Relaxed structures: Au2GaSn2

In Au2GaSn2, one Ga atom in 6 was replaced by Al, Cd or In. All runs used one cell of 30 atoms, in which the atoms and the lattice relaxed.

Au2GaSn2 (Cmc21), relaxed in r2SCAN+D3(BJ):
{"group": "Cmc2_1", "cell": {"a": 4.29, "b": 13.016, "c": 8.449}, "sites": [["Au", "4a", 0, 0.0497, 0.5018], ["Au", "4a", 0, 0.2556, 0.4041], ["Ga", "4a", 0, 0.358, 0.8892], ["Sn", "4a", 0, 0.1252, 0.8065], ["Sn", "4a", 0, 0.4313, 0.587]]}

Au2GaSn2 (Cmc21), relaxed in HSEsol:
{"group": "Cmc2_1", "cell": {"a": 4.274, "b": 12.973, "c": 8.419}, "sites": [["Au", "4a", 0, 0.0527, 0.5025], ["Au", "4a", 0, 0.2569, 0.4047], ["Ga", "4a", 0, 0.357, 0.8869], ["Sn", "4a", 0, 0.1226, 0.8093], ["Sn", "4a", 0, 0.4342, 0.5853]]}

Al substituting for Ga in Au2GaSn2 (Cmc21), 1 in 6, relaxed in r2SCAN:
30
Lattice="0 0.0094 -8.5716 6.4398 -6.5305 0.0073 -6.4398 -6.5305 0.0073" pbc="T T T"
Au 0 -9.704 -7.737
Au -2.146 -3.174 -7.744
Au 2.147 -3.172 -7.748
Ga -4.293 -4.674 -7.6
Ga 0.001 -4.673 -7.595
Ga 4.292 -4.673 -7.595
Sn -2.146 -8.126 -6.917
Sn 2.147 -8.127 -6.908
Sn 0 -1.596 -6.924
Sn -4.293 -5.634 -5.016
Sn -0.006 -5.632 -5.015
Sn 4.299 -5.632 -5.015
Au -2.16 -7.2 -4.298
Au 2.147 -7.182 -4.295
Au 0.014 -0.669 -4.305
Au -2.158 -9.865 -3.453
Au 0.012 -3.335 -3.461
Au 2.147 -9.872 -3.446
Al -4.293 -8.385 -3.359
Ga -0.004 -8.383 -3.317
Ga 4.297 -8.383 -3.317
Sn -0.002 -11.449 -2.619
Sn -2.144 -4.919 -2.626
Sn 2.147 -4.901 -2.622
Sn -4.293 -7.427 -0.747
Sn 0.001 -7.427 -0.735
Sn 4.293 -7.427 -0.735
Au 0.001 -12.398 -0.013
Au -2.147 -5.868 -0.02
Au 2.147 -5.869 -0.019

Al substituting for Ga in Au2GaSn2 (Cmc21), 1 in 6, relaxed in PBEsol:
30
Lattice="0 0.0123 -8.464 6.4174 -6.5093 0.0094 -6.4174 -6.5093 0.0094" pbc="T T T"
Au 0.003 -12.361 -8.437
Au -2.142 -5.852 -8.446
Au 2.139 -5.853 -8.443
Au -2.139 -3.165 -7.654
Au 2.139 -3.162 -7.665
Au -0.001 -9.675 -7.644
Ga -4.278 -4.643 -7.537
Ga 0.001 -4.642 -7.537
Ga 4.278 -4.642 -7.537
Sn -2.142 -8.118 -6.796
Sn 2.139 -8.12 -6.785
Sn 0.003 -1.609 -6.805
Sn -4.278 -5.608 -4.969
Sn -0.003 -5.608 -4.971
Sn 4.281 -5.608 -4.971
Au -2.149 -7.157 -4.206
Au 2.139 -7.143 -4.2
Au 0.01 -0.648 -4.216
Au -2.148 -9.83 -3.418
Au 2.139 -9.835 -3.407
Al -4.278 -8.372 -3.362
Au 0.009 -3.321 -3.427
Ga -0.003 -8.366 -3.308
Ga 4.281 -8.366 -3.308
Sn -2.137 -4.881 -2.558
Sn 2.139 -4.863 -2.554
Sn -0.002 -11.39 -2.549
Sn -4.278 -7.407 -0.762
Sn 0 -7.407 -0.739
Sn 4.278 -7.407 -0.739

Al substituting for Ga in Au2GaSn2 (Cmc21), 1 in 6, relaxed in r2SCAN+D3(BJ):
30
Lattice="0 0.0097 -8.4316 6.4384 -6.5111 0.0074 -6.4384 -6.5111 0.0074" pbc="T T T"
Au 0 -9.685 -7.61
Au -2.146 -3.174 -7.618
Au 2.146 -3.172 -7.625
Ga -4.292 -4.657 -7.486
Ga 0.001 -4.654 -7.484
Ga 4.291 -4.654 -7.484
Sn -2.147 -8.13 -6.8
Sn 2.146 -8.133 -6.788
Sn 0.001 -1.619 -6.808
Sn -4.292 -5.617 -4.934
Sn -0.005 -5.617 -4.934
Sn 4.297 -5.617 -4.934
Au -2.159 -7.166 -4.217
Au 2.146 -7.148 -4.21
Au 0.013 -0.655 -4.224
Au -2.157 -9.827 -3.398
Au 2.146 -9.833 -3.391
Au 0.01 -3.316 -3.406
Al -4.292 -8.365 -3.323
Ga -0.004 -8.361 -3.274
Ga 4.296 -8.361 -3.274
Sn -0.003 -11.387 -2.572
Sn -2.143 -4.876 -2.579
Sn 2.146 -4.857 -2.574
Sn -4.292 -7.404 -0.74
Sn 0 -7.404 -0.723
Sn 4.293 -7.404 -0.723
Au 0.002 -12.373 -0.001
Au -2.148 -5.862 -0.008
Au 2.146 -5.864 -0.004

Al substituting for Ga in Au2GaSn2 (Cmc21), 1 in 6, relaxed in HSE06:
30
Lattice="0 0.0065 -8.5083 6.4815 -6.5635 0.0049 -6.4815 -6.5635 0.0049" pbc="T T T"
Au -0.001 -9.748 -7.692
Au -2.16 -3.184 -7.697
Au 2.16 -3.185 -7.7
Ga -4.321 -4.684 -7.538
Ga 0.001 -4.686 -7.532
Ga 4.32 -4.686 -7.532
Sn -2.162 -8.161 -6.89
Sn 2.16 -8.162 -6.881
Sn 0.001 -1.598 -6.895
Sn -4.321 -5.704 -4.965
Sn -0.006 -5.705 -4.962
Sn 4.327 -5.705 -4.962
Au -2.176 -7.263 -4.262
Au 2.16 -7.248 -4.256
Au 0.015 -0.7 -4.267
Au 0.015 -3.363 -3.451
Au -2.176 -9.926 -3.446
Au 2.161 -9.932 -3.44
Al -4.321 -8.439 -3.322
Ga -0.007 -8.44 -3.283
Ga 4.328 -8.44 -3.283
Sn -0.003 -11.517 -2.629
Sn -2.158 -4.953 -2.634
Sn 2.16 -4.937 -2.629
Sn -4.321 -7.426 -0.727
Sn -0.001 -7.422 -0.713
Sn 4.322 -7.422 -0.713
Au 0.003 -12.434 -0.012
Au -2.163 -5.87 -0.017
Au 2.16 -5.872 -0.014

Al substituting for Ga in Au2GaSn2 (Cmc21), 1 in 6, relaxed in HSEsol:
30
Lattice="0 0.0087 -8.4044 6.4135 -6.4883 0.0066 -6.4135 -6.4883 0.0066" pbc="T T T"
Au 0 -9.632 -7.591
Au -2.137 -3.144 -7.597
Au 2.138 -3.144 -7.606
Ga -4.276 -4.625 -7.442
Ga 0.001 -4.624 -7.442
Ga 4.274 -4.624 -7.442
Sn -2.139 -8.068 -6.801
Sn 2.138 -8.069 -6.79
Sn 0.001 -1.58 -6.808
Sn -4.276 -5.635 -4.907
Sn -0.003 -5.633 -4.908
Sn 4.278 -5.633 -4.908
Au -2.146 -7.179 -4.212
Au 2.138 -7.164 -4.202
Au 0.009 -0.69 -4.218
Au -2.144 -9.814 -3.394
Au 2.138 -9.818 -3.387
Au 0.006 -3.326 -3.4
Al -4.276 -8.349 -3.289
Ga -0.004 -8.345 -3.243
Ga 4.28 -8.345 -3.243
Sn 0 -11.385 -2.587
Sn -2.138 -4.897 -2.594
Sn 2.138 -4.876 -2.59
Sn -4.276 -7.34 -0.722
Sn -0.001 -7.34 -0.708
Sn 4.277 -7.34 -0.708
Au 0.002 -12.29 -0.006
Au -2.14 -5.802 -0.013
Au 2.138 -5.806 -0.012

Cd substituting for Ga in Au2GaSn2 (Cmc21), 1 in 6, relaxed in r2SCAN:
30
Lattice="0 -0.0668 -8.6046 6.4669 -6.5623 -0.0526 -6.4669 -6.5623 -0.0526" pbc="T T T"
Au -0.029 -12.499 -8.689
Au -2.127 -5.936 -8.637
Au 0.015 -9.812 -7.847
Au -2.171 -3.25 -7.794
Au 2.156 -3.249 -7.798
Ga -4.311 -4.755 -7.651
Ga 0.013 -4.72 -7.714
Ga 4.298 -4.72 -7.714
Sn -2.137 -8.259 -6.989
Sn 2.156 -8.224 -7.01
Sn -0.018 -1.696 -6.936
Sn -4.311 -5.751 -5.084
Sn 0.064 -5.677 -5.141
Sn 4.248 -5.677 -5.141
Au 2.156 -7.283 -4.377
Au -2.051 -7.248 -4.439
Au -0.104 -0.685 -4.386
Au -2.033 -10.002 -3.604
Au 2.156 -9.991 -3.559
Au -0.123 -3.439 -3.552
Ga 0.025 -8.454 -3.359
Ga 4.286 -8.454 -3.359
Cd -4.311 -8.447 -3.345
Sn 0.037 -11.616 -2.748
Sn -2.193 -5.054 -2.695
Sn 2.156 -4.935 -2.738
Sn 0.004 -7.443 -0.79
Sn 4.308 -7.443 -0.79
Sn -4.311 -7.392 -0.687
Au 2.156 -5.867 -0.112

Cd substituting for Ga in Au2GaSn2 (Cmc21), 1 in 6, relaxed in PBEsol:
30
Lattice="0 -0.1298 -8.4986 6.4406 -6.5339 -0.1003 -6.4406 -6.5339 -0.1003" pbc="T T T"
Au -0.023 -12.505 -8.637
Au -2.124 -5.971 -8.537
Au 0.014 -9.821 -7.817
Ga 0.012 -4.732 -7.715
Ga 4.282 -4.732 -7.715
Au -2.161 -3.288 -7.716
Au 2.147 -3.286 -7.732
Ga -4.294 -4.768 -7.626
Sn -2.133 -8.298 -6.914
Sn 2.147 -8.258 -6.936
Sn -0.014 -1.764 -6.813
Sn 0.054 -5.692 -5.155
Sn 4.24 -5.692 -5.155
Sn -4.294 -5.764 -5.078
Au -2.046 -7.247 -4.392
Au 2.147 -7.271 -4.34
Au -0.101 -0.713 -4.291
Au -2.036 -9.99 -3.678
Au 2.147 -9.984 -3.615
Au -0.111 -3.456 -3.577
Cd -4.294 -8.455 -3.356
Ga 0.029 -8.468 -3.382
Ga 4.265 -8.468 -3.382
Sn 0.026 -11.582 -2.79
Sn -2.173 -5.048 -2.689
Sn 2.147 -4.939 -2.74
Sn -0.001 -7.397 -0.849
Sn 4.295 -7.397 -0.849
Sn -4.294 -7.344 -0.756
Au 2.147 -5.841 -0.124

Cd substituting for Ga in Au2GaSn2 (Cmc21), 1 in 6, relaxed in r2SCAN+D3(BJ):
30
Lattice="0 -0.0834 -8.496 6.4439 -6.5421 -0.0648 -6.4439 -6.5421 -0.0648" pbc="T T T"
Au -0.027 -12.482 -8.596
Au -2.121 -5.94 -8.531
Au 0.017 -9.803 -7.763
Au -2.165 -3.261 -7.698
Au 2.148 -3.259 -7.709
Ga -4.296 -4.754 -7.566
Ga 0.012 -4.715 -7.642
Ga 4.284 -4.715 -7.642
Sn -2.132 -8.264 -6.908
Sn 2.148 -8.226 -6.93
Sn -0.016 -1.722 -6.843
Sn 0.063 -5.665 -5.092
Sn 4.233 -5.665 -5.092
Sn -4.296 -5.739 -5.027
Au -2.042 -7.228 -4.388
Au 2.148 -7.262 -4.33
Au -0.105 -0.686 -4.323
Au -2.028 -9.972 -3.582
Au 2.148 -9.962 -3.532
Au -0.12 -3.43 -3.518
Cd -4.296 -8.432 -3.326
Ga 0.027 -8.441 -3.332
Ga 4.269 -8.441 -3.332
Sn 0.034 -11.574 -2.736
Sn -2.182 -5.032 -2.671
Sn 2.148 -4.914 -2.718
Sn 0.001 -7.421 -0.798
Sn 4.295 -7.421 -0.798
Sn -4.296 -7.368 -0.702
Au 2.148 -5.855 -0.121

Cd substituting for Ga in Au2GaSn2 (Cmc21), 1 in 6, relaxed in HSE06:
30
Lattice="0 -0.0846 -8.562 6.4959 -6.5988 -0.0657 -6.4959 -6.5988 -0.0657" pbc="T T T"
Au -0.03 -12.544 -8.665
Au -2.136 -5.946 -8.599
Au 0.014 -9.864 -7.834
Au -2.179 -3.265 -7.768
Au 2.165 -3.268 -7.792
Ga 0.014 -4.744 -7.67
Ga 4.316 -4.744 -7.67
Ga -4.331 -4.769 -7.61
Sn -2.152 -8.303 -6.997
Sn 2.165 -8.262 -7.008
Sn -0.013 -1.704 -6.931
Sn -4.331 -5.834 -5.059
Sn 0.06 -5.767 -5.109
Sn 4.271 -5.767 -5.109
Au 2.165 -7.365 -4.356
Au -2.07 -7.337 -4.432
Au -0.095 -0.739 -4.366
Au -2.041 -10.082 -3.63
Au 2.165 -10.069 -3.571
Au -0.125 -3.483 -3.565
Cd -4.331 -8.525 -3.302
Ga 0.02 -8.525 -3.342
Ga 4.311 -8.525 -3.342
Sn 0.038 -11.717 -2.789
Sn 2.165 -4.99 -2.76
Sn -2.203 -5.118 -2.723
Sn 0.001 -7.436 -0.787
Sn 4.33 -7.436 -0.787
Sn -4.331 -7.376 -0.681
Au 2.165 -5.867 -0.117

Cd substituting for Ga in Au2GaSn2 (Cmc21), 1 in 6, relaxed in HSEsol:
30
Lattice="0 -0.1025 -8.4417 6.4277 -6.5247 -0.0792 -6.4277 -6.5247 -0.0792" pbc="T T T"
Au -0.029 -12.423 -8.568
Au -2.114 -5.898 -8.488
Au 0.015 -9.773 -7.739
Au -2.158 -3.248 -7.66
Au 2.143 -3.248 -7.688
Ga 0.014 -4.7 -7.586
Ga 4.271 -4.7 -7.586
Ga -4.285 -4.731 -7.515
Sn -2.131 -8.235 -6.904
Sn 2.143 -8.194 -6.917
Sn -0.012 -1.71 -6.824
Sn 0.054 -5.709 -5.059
Sn 4.231 -5.709 -5.059
Sn -4.285 -5.777 -5
Au -2.049 -7.264 -4.374
Au 2.143 -7.288 -4.311
Au -0.094 -0.74 -4.295
Au -2.026 -9.974 -3.61
Au 2.143 -9.964 -3.547
Au -0.117 -3.449 -3.531
Cd -4.285 -8.441 -3.269
Ga 0.022 -8.444 -3.309
Ga 4.263 -8.444 -3.309
Sn 0.032 -11.584 -2.774
Sn -2.174 -5.059 -2.695
Sn 2.143 -4.937 -2.736
Sn 0 -7.355 -0.797
Sn 4.285 -7.355 -0.797
Sn -4.285 -7.294 -0.698
Au 2.143 -5.801 -0.129

In substituting for Ga in Au2GaSn2 (Cmc21), 1 in 6, relaxed in r2SCAN:
30
Lattice="0 -0.0519 -8.6059 6.4875 -6.5507 -0.0411 -6.4875 -6.5507 -0.0411" pbc="T T T"
Au -0.037 -12.459 -8.681
Au -2.125 -5.909 -8.64
Au 0.012 -9.778 -7.846
Au -2.174 -3.227 -7.805
Au 2.163 -3.24 -7.77
Ga -4.325 -4.713 -7.667
Ga 0.013 -4.709 -7.697
Ga 4.312 -4.709 -7.697
Sn -2.134 -8.23 -6.985
Sn 2.163 -8.199 -7.01
Sn -0.029 -1.679 -6.944
Sn -4.325 -5.705 -5.093
Sn 0.036 -5.675 -5.121
Sn 4.289 -5.675 -5.121
Au 2.163 -7.266 -4.389
Au -2.089 -7.231 -4.419
Au -0.074 -0.681 -4.378
Au -2.065 -9.976 -3.573
Au 2.163 -9.959 -3.549
Au -0.098 -3.426 -3.532
Ga 0.023 -8.433 -3.366
Ga 4.302 -8.433 -3.366
In -4.325 -8.418 -3.281
Sn 0.027 -11.569 -2.733
Sn -2.189 -5.019 -2.692
Sn 2.163 -4.984 -2.725
Sn 0.004 -7.425 -0.79
Sn 4.321 -7.425 -0.79
Sn -4.325 -7.368 -0.611
Au 2.163 -5.865 -0.089

In substituting for Ga in Au2GaSn2 (Cmc21), 1 in 6, relaxed in PBEsol:
30
Lattice="0 -0.0989 -8.523 6.4573 -6.5197 -0.0766 -6.4573 -6.5197 -0.0766" pbc="T T T"
Au -0.033 -12.449 -8.631
Au -2.119 -5.93 -8.555
Au 0.011 -9.772 -7.823
Ga -4.305 -4.715 -7.656
Ga 0.012 -4.71 -7.703
Ga 4.293 -4.71 -7.703
Au -2.164 -3.252 -7.747
Au 2.152 -3.267 -7.702
Sn 2.152 -8.209 -6.956
Sn -2.123 -8.25 -6.916
Sn -0.03 -1.73 -6.839
Sn -4.305 -5.701 -5.094
Sn 0.034 -5.671 -5.135
Sn 4.271 -5.671 -5.135
Au 2.152 -7.251 -4.365
Au -2.078 -7.214 -4.38
Au -0.075 -0.694 -4.304
Au -2.063 -9.953 -3.624
Au 2.152 -9.94 -3.583
Au -0.089 -3.433 -3.548
Ga 0.026 -8.432 -3.392
Ga 4.279 -8.432 -3.392
In -4.305 -8.404 -3.284
Sn 0.022 -11.529 -2.753
Sn -2.175 -5.009 -2.676
Sn 2.152 -4.982 -2.724
Sn 0 -7.383 -0.841
Sn 4.305 -7.383 -0.841
Sn -4.305 -7.329 -0.648
Au 2.152 -5.834 -0.102

In substituting for Ga in Au2GaSn2 (Cmc21), 1 in 6, relaxed in r2SCAN+D3(BJ):
30
Lattice="0 -0.0653 -8.4748 6.4813 -6.5292 -0.0508 -6.4813 -6.5292 -0.0508" pbc="T T T"
Au -0.037 -12.441 -8.558
Au -2.123 -5.912 -8.508
Au 0.012 -9.767 -7.74
Au -2.173 -3.238 -7.69
Au 2.16 -3.249 -7.655
Ga -4.321 -4.707 -7.568
Ga 0.013 -4.7 -7.605
Ga 4.308 -4.7 -7.605
Sn -2.132 -8.241 -6.884
Sn 2.16 -8.208 -6.912
Sn -0.028 -1.712 -6.833
Sn 0.036 -5.665 -5.056
Sn 4.285 -5.665 -5.056
Sn -4.321 -5.692 -5.023
Au -2.087 -7.204 -4.353
Au 2.16 -7.242 -4.325
Au -0.074 -0.675 -4.303
Au -2.067 -9.941 -3.541
Au 2.16 -9.925 -3.508
Au -0.094 -3.412 -3.49
Ga 0.022 -8.416 -3.333
Ga 4.298 -8.416 -3.333
In -4.321 -8.397 -3.249
Sn 0.025 -11.513 -2.709
Sn -2.186 -4.984 -2.658
Sn 2.16 -4.952 -2.695
Sn 0.003 -7.398 -0.791
Sn 4.318 -7.398 -0.791
Sn -4.321 -7.339 -0.61
Au 2.16 -5.853 -0.09

In substituting for Ga in Au2GaSn2 (Cmc21), 1 in 6, relaxed in HSE06:
30
Lattice="0 -0.0539 -8.5481 6.5255 -6.5827 -0.0421 -6.5255 -6.5827 -0.0421" pbc="T T T"
Au -0.034 -12.494 -8.62
Au -2.141 -5.912 -8.578
Au 0.01 -9.817 -7.808
Au -2.185 -3.234 -7.766
Au 2.175 -3.248 -7.734
Ga -4.35 -4.718 -7.605
Ga 0.013 -4.724 -7.633
Ga 4.338 -4.724 -7.633
Sn -2.148 -8.262 -6.965
Sn 2.175 -8.228 -6.988
Sn -0.027 -1.68 -6.923
Sn 0.03 -5.746 -5.065
Sn 4.32 -5.746 -5.065
Sn -4.35 -5.773 -5.043
Au -2.109 -7.299 -4.386
Au 2.175 -7.328 -4.354
Au -0.067 -0.716 -4.343
Au -2.08 -10.032 -3.565
Au 2.175 -10.017 -3.534
Au -0.095 -3.449 -3.523
Ga 0.021 -8.487 -3.337
Ga 4.329 -8.487 -3.337
In -4.35 -8.475 -3.237
Sn 0.025 -11.638 -2.741
Sn -2.2 -5.055 -2.699
Sn 2.175 -5.019 -2.729
Sn 0.001 -7.42 -0.772
Sn 4.349 -7.42 -0.772
Sn -4.35 -7.364 -0.593
Au 2.175 -5.868 -0.084

In substituting for Ga in Au2GaSn2 (Cmc21), 1 in 6, relaxed in HSEsol:
30
Lattice="0 -0.0752 -8.4466 6.4547 -6.5039 -0.0583 -6.4547 -6.5039 -0.0583" pbc="T T T"
Au -0.033 -12.362 -8.554
Au -2.118 -5.858 -8.496
Au 0.011 -9.719 -7.727
Au -2.163 -3.215 -7.668
Ga 0.011 -4.679 -7.564
Ga 4.292 -4.679 -7.564
Au 2.152 -3.228 -7.638
Ga -4.303 -4.679 -7.533
Sn -2.125 -8.184 -6.893
Sn 2.152 -8.15 -6.916
Sn -0.027 -1.68 -6.835
Sn -4.303 -5.713 -5.004
Sn 0.031 -5.687 -5.03
Sn 4.272 -5.687 -5.03
Au -2.086 -7.225 -4.351
Au 2.152 -7.255 -4.321
Au -0.066 -0.721 -4.293
Au -2.063 -9.924 -3.553
Au 2.152 -9.91 -3.519
Au -0.088 -3.42 -3.494
Ga 0.02 -8.399 -3.31
Ga 4.283 -8.399 -3.31
In -4.303 -8.383 -3.211
Sn 0.023 -11.509 -2.742
Sn -2.174 -5.005 -2.684
Sn 2.152 -4.971 -2.713
Sn 0.003 -7.33 -0.783
Sn 4.3 -7.33 -0.783
Sn -4.303 -7.276 -0.607
Au 2.152 -5.79 -0.099
